Relaxed structures: Ta4NbMoC3

In Ta4NbMoC3, every Mo atom was replaced by Ti, V or W. Each began in the structure of Ta4NbMoC3, and the atoms and the lattice relaxed within its symmetry.

Ta4NbMoC3 (P3m1), relaxed in LDA (VASP):
{"group": "P3m1", "cell": {"a": 3.08, "c": 14.546}, "sites": [["C", "1a", 0, 0, 0.3352], ["C", "1a", 0, 0, 0.6625], ["C", "1a", 0, 0, 0.9991], ["Mo", "1c", "2/3", "1/3", 0.5847], ["Nb", "1b", "1/3", "2/3", 0.4221], ["Ta", "1b", "1/3", "2/3", 0.0842], ["Ta", "1b", "1/3", "2/3", 0.747], ["Ta", "1c", "2/3", "1/3", 0.2514], ["Ta", "1c", "2/3", "1/3", 0.9139]]}

Ta4NbMoC3 (P3m1), relaxed in N12 (VASP):
{"group": "P3m1", "cell": {"a": 3.077, "c": 14.605}, "sites": [["C", "1a", 0, 0, 0.3355], ["C", "1a", 0, 0, 0.6629], ["C", "1a", 0, 0, 0.9992], ["Mo", "1c", "2/3", "1/3", 0.5854], ["Nb", "1b", "1/3", "2/3", 0.4204], ["Ta", "1b", "1/3", "2/3", 0.0832], ["Ta", "1b", "1/3", "2/3", 0.746], ["Ta", "1c", "2/3", "1/3", 0.2524], ["Ta", "1c", "2/3", "1/3", 0.915]]}

Ta4NbMoC3 (P3m1), relaxed in r2SCAN+SOC (our DFT code):
{"group": "P3m1", "cell": {"a": 3.106, "c": 14.668}, "sites": [["C", "1a", 0, 0, 0.3354], ["C", "1a", 0, 0, 0.6631], ["C", "1a", 0, 0, 0.9991], ["Mo", "1c", "2/3", "1/3", 0.5844], ["Nb", "1b", "1/3", "2/3", 0.4217], ["Ta", "1b", "1/3", "2/3", 0.0841], ["Ta", "1b", "1/3", "2/3", 0.7471], ["Ta", "1c", "2/3", "1/3", 0.2513], ["Ta", "1c", "2/3", "1/3", 0.9138]]}

Ta4NbMoC3 (P3m1), relaxed in HSE06 (our DFT code):
{"group": "P3m1", "cell": {"a": 3.096, "c": 14.646}, "sites": [["C", "1a", 0, 0, 0.3366], ["C", "1a", 0, 0, 0.6619], ["C", "1a", 0, 0, 0.999], ["Mo", "1c", "2/3", "1/3", 0.5848], ["Nb", "1b", "1/3", "2/3", 0.4217], ["Ta", "1b", "1/3", "2/3", 0.0839], ["Ta", "1b", "1/3", "2/3", 0.7459], ["Ta", "1c", "2/3", "1/3", 0.2523], ["Ta", "1c", "2/3", "1/3", 0.9139]]}

Ta4NbMoC3 (P3m1), relaxed in HISS (our DFT code):
{"group": "P3m1", "cell": {"a": 3.086, "c": 14.611}, "sites": [["C", "1a", 0, 0, 0.3366], ["C", "1a", 0, 0, 0.6619], ["C", "1a", 0, 0, 0.999], ["Mo", "1c", "2/3", "1/3", 0.585], ["Nb", "1b", "1/3", "2/3", 0.4217], ["Ta", "1b", "1/3", "2/3", 0.0838], ["Ta", "1b", "1/3", "2/3", 0.7458], ["Ta", "1c", "2/3", "1/3", 0.2523], ["Ta", "1c", "2/3", "1/3", 0.9139]]}

Ta4NbTiC3 (P3m1), relaxed in PBEsol (our DFT code):
{"group": "P3m1", "cell": {"a": 3.084, "c": 14.738}, "sites": [["C", "1a", 0, 0, 0.3338], ["C", "1a", 0, 0, 0.665], ["C", "1a", 0, 0, 0.9994], ["Nb", "1b", "1/3", "2/3", 0.4192], ["Ta", "1b", "1/3", "2/3", 0.0842], ["Ta", "1b", "1/3", "2/3", 0.7493], ["Ta", "1c", "2/3", "1/3", 0.2499], ["Ta", "1c", "2/3", "1/3", 0.9146], ["Ti", "1c", "2/3", "1/3", 0.5847]]}

Ta4NbTiC3 (P3m1), relaxed in r2SCAN+SOC (our DFT code):
{"group": "P3m1", "cell": {"a": 3.101, "c": 14.819}, "sites": [["C", "1a", 0, 0, 0.3329], ["C", "1a", 0, 0, 0.6659], ["C", "1a", 0, 0, 0.9994], ["Nb", "1b", "1/3", "2/3", 0.419], ["Ta", "1b", "1/3", "2/3", 0.0841], ["Ta", "1b", "1/3", "2/3", 0.7499], ["Ta", "1c", "2/3", "1/3", 0.2492], ["Ta", "1c", "2/3", "1/3", 0.9146], ["Ti", "1c", "2/3", "1/3", 0.5849]]}

Ta4NbTiC3 (P3m1), relaxed in HSE06 (our DFT code):
{"group": "P3m1", "cell": {"a": 3.092, "c": 14.802}, "sites": [["C", "1a", 0, 0, 0.3338], ["C", "1a", 0, 0, 0.6649], ["C", "1a", 0, 0, 0.9994], ["Nb", "1b", "1/3", "2/3", 0.4188], ["Ta", "1b", "1/3", "2/3", 0.084], ["Ta", "1b", "1/3", "2/3", 0.7494], ["Ta", "1c", "2/3", "1/3", 0.25], ["Ta", "1c", "2/3", "1/3", 0.9147], ["Ti", "1c", "2/3", "1/3", 0.5849]]}

Ta4NbTiC3 (P3m1), relaxed in HISS (our DFT code):
{"group": "P3m1", "cell": {"a": 3.083, "c": 14.772}, "sites": [["C", "1a", 0, 0, 0.3338], ["C", "1a", 0, 0, 0.6648], ["C", "1a", 0, 0, 0.9994], ["Nb", "1b", "1/3", "2/3", 0.4189], ["Ta", "1b", "1/3", "2/3", 0.0839], ["Ta", "1b", "1/3", "2/3", 0.7494], ["Ta", "1c", "2/3", "1/3", 0.25], ["Ta", "1c", "2/3", "1/3", 0.9147], ["Ti", "1c", "2/3", "1/3", 0.5849]]}

Ta4NbVC3 (P3m1), relaxed in PBEsol (our DFT code):
{"group": "P3m1", "cell": {"a": 3.07, "c": 14.543}, "sites": [["C", "1a", 0, 0, 0.3383], ["C", "1a", 0, 0, 0.6581], ["C", "1a", 0, 0, 0.9986], ["Nb", "1b", "1/3", "2/3", 0.4249], ["Ta", "1b", "1/3", "2/3", 0.0848], ["Ta", "1b", "1/3", "2/3", 0.7446], ["Ta", "1c", "2/3", "1/3", 0.2528], ["Ta", "1c", "2/3", "1/3", 0.9124], ["V", "1c", "2/3", "1/3", 0.5856]]}

Ta4NbVC3 (P3m1), relaxed in N12 (VASP):
{"group": "P3m1", "cell": {"a": 3.059, "c": 14.525}, "sites": [["C", "1a", 0, 0, 0.3382], ["C", "1a", 0, 0, 0.6583], ["C", "1a", 0, 0, 0.9986], ["Nb", "1b", "1/3", "2/3", 0.424], ["Ta", "1b", "1/3", "2/3", 0.0838], ["Ta", "1b", "1/3", "2/3", 0.7435], ["Ta", "1c", "2/3", "1/3", 0.2537], ["Ta", "1c", "2/3", "1/3", 0.9133], ["V", "1c", "2/3", "1/3", 0.5866]]}

Ta4NbVC3 (P3m1), relaxed in r2SCAN+SOC (our DFT code):
{"group": "P3m1", "cell": {"a": 3.085, "c": 14.613}, "sites": [["C", "1a", 0, 0, 0.3377], ["C", "1a", 0, 0, 0.6586], ["C", "1a", 0, 0, 0.9986], ["Nb", "1b", "1/3", "2/3", 0.4247], ["Ta", "1b", "1/3", "2/3", 0.0848], ["Ta", "1b", "1/3", "2/3", 0.7452], ["Ta", "1c", "2/3", "1/3", 0.2523], ["Ta", "1c", "2/3", "1/3", 0.9124], ["V", "1c", "2/3", "1/3", 0.5856]]}

Ta4NbVC3 (P3m1), relaxed in HSE06 (our DFT code):
{"group": "P3m1", "cell": {"a": 3.076, "c": 14.569}, "sites": [["C", "1a", 0, 0, 0.339], ["C", "1a", 0, 0, 0.657], ["C", "1a", 0, 0, 0.9986], ["Nb", "1b", "1/3", "2/3", 0.4251], ["Ta", "1b", "1/3", "2/3", 0.0848], ["Ta", "1b", "1/3", "2/3", 0.7443], ["Ta", "1c", "2/3", "1/3", 0.2534], ["Ta", "1c", "2/3", "1/3", 0.9124], ["V", "1c", "2/3", "1/3", 0.5854]]}

Ta4NbVC3 (P3m1), relaxed in HISS (our DFT code):
{"group": "P3m1", "cell": {"a": 3.065, "c": 14.534}, "sites": [["C", "1a", 0, 0, 0.3391], ["C", "1a", 0, 0, 0.6563], ["C", "1a", 0, 0, 0.9987], ["Nb", "1b", "1/3", "2/3", 0.4253], ["Ta", "1b", "1/3", "2/3", 0.085], ["Ta", "1b", "1/3", "2/3", 0.7446], ["Ta", "1c", "2/3", "1/3", 0.2534], ["Ta", "1c", "2/3", "1/3", 0.9124], ["V", "1c", "2/3", "1/3", 0.5852]]}

Ta4NbWC3 (P3m1), relaxed in PBEsol (our DFT code):
{"group": "P3m1", "cell": {"a": 3.089, "c": 14.606}, "sites": [["C", "1a", 0, 0, 0.3359], ["C", "1a", 0, 0, 0.6626], ["C", "1a", 0, 0, 0.9993], ["Nb", "1b", "1/3", "2/3", 0.4215], ["Ta", "1b", "1/3", "2/3", 0.0843], ["Ta", "1b", "1/3", "2/3", 0.7471], ["Ta", "1c", "2/3", "1/3", 0.2517], ["Ta", "1c", "2/3", "1/3", 0.9141], ["W", "1c", "2/3", "1/3", 0.5835]]}

Ta4NbWC3 (P3m1), relaxed in LDA (VASP):
{"group": "P3m1", "cell": {"a": 3.079, "c": 14.549}, "sites": [["C", "1a", 0, 0, 0.3352], ["C", "1a", 0, 0, 0.6629], ["C", "1a", 0, 0, 0.9992], ["Nb", "1b", "1/3", "2/3", 0.422], ["Ta", "1b", "1/3", "2/3", 0.0843], ["Ta", "1b", "1/3", "2/3", 0.7473], ["Ta", "1c", "2/3", "1/3", 0.2513], ["Ta", "1c", "2/3", "1/3", 0.914], ["W", "1c", "2/3", "1/3", 0.5837]]}

Ta4NbWC3 (P3m1), relaxed in N12 (VASP):
{"group": "P3m1", "cell": {"a": 3.077, "c": 14.6}, "sites": [["C", "1a", 0, 0, 0.3357], ["C", "1a", 0, 0, 0.6628], ["C", "1a", 0, 0, 0.9994], ["Nb", "1b", "1/3", "2/3", 0.4206], ["Ta", "1b", "1/3", "2/3", 0.0834], ["Ta", "1b", "1/3", "2/3", 0.7463], ["Ta", "1c", "2/3", "1/3", 0.2526], ["Ta", "1c", "2/3", "1/3", 0.9151], ["W", "1c", "2/3", "1/3", 0.5842]]}

Ta4NbWC3 (P3m1), relaxed in r2SCAN+SOC (our DFT code):
{"group": "P3m1", "cell": {"a": 3.104, "c": 14.665}, "sites": [["C", "1a", 0, 0, 0.3356], ["C", "1a", 0, 0, 0.6628], ["C", "1a", 0, 0, 0.9992], ["Nb", "1b", "1/3", "2/3", 0.4219], ["Ta", "1b", "1/3", "2/3", 0.0843], ["Ta", "1b", "1/3", "2/3", 0.7473], ["Ta", "1c", "2/3", "1/3", 0.2514], ["Ta", "1c", "2/3", "1/3", 0.9139], ["W", "1c", "2/3", "1/3", 0.5836]]}

Ta4NbWC3 (P3m1), relaxed in HSE06 (our DFT code):
{"group": "P3m1", "cell": {"a": 3.097, "c": 14.649}, "sites": [["C", "1a", 0, 0, 0.3365], ["C", "1a", 0, 0, 0.6621], ["C", "1a", 0, 0, 0.9992], ["Nb", "1b", "1/3", "2/3", 0.4216], ["Ta", "1b", "1/3", "2/3", 0.084], ["Ta", "1b", "1/3", "2/3", 0.7463], ["Ta", "1c", "2/3", "1/3", 0.2523], ["Ta", "1c", "2/3", "1/3", 0.9141], ["W", "1c", "2/3", "1/3", 0.5838]]}

Ta4NbWC3 (P3m1), relaxed in HISS (our DFT code):
{"group": "P3m1", "cell": {"a": 3.086, "c": 14.621}, "sites": [["C", "1a", 0, 0, 0.3365], ["C", "1a", 0, 0, 0.6622], ["C", "1a", 0, 0, 0.9991], ["Nb", "1b", "1/3", "2/3", 0.4216], ["Ta", "1b", "1/3", "2/3", 0.084], ["Ta", "1b", "1/3", "2/3", 0.7463], ["Ta", "1c", "2/3", "1/3", 0.2523], ["Ta", "1c", "2/3", "1/3", 0.9141], ["W", "1c", "2/3", "1/3", 0.584]]}
